Relaxed structures: CuTlSe2

In CuTlSe2, every Cu atom was replaced by Li or Ag. Each began in the structure of CuTlSe2, and the atoms and the lattice relaxed within its symmetry.

CuTlSe2 (I-42d), relaxed in LDA (GPAW):
{"group": "I-42d", "cell": {"a": 5.772, "c": 11.623}, "sites": [["Cu", "4a", 0, 0, 0], ["Se", "8d", 0.2024, 0.75, 0.125], ["Tl", "4b", 0, 0, 0.5]]}

LiTlSe2 (I-42d), relaxed in PBEsol (VASP):
{"group": "I-42d", "cell": {"a": 5.967, "c": 12.033}, "sites": [["Li", "4a", 0, 0, 0], ["Se", "8d", 0.2297, 0.75, 0.125], ["Tl", "4b", 0, 0, 0.5]]}

LiTlSe2 (I-42d), relaxed in LDA (GPAW):
{"group": "I-42d", "cell": {"a": 5.88, "c": 11.894}, "sites": [["Li", "4a", 0, 0, 0], ["Se", "8d", 0.2283, 0.75, 0.125], ["Tl", "4b", 0, 0, 0.5]]}
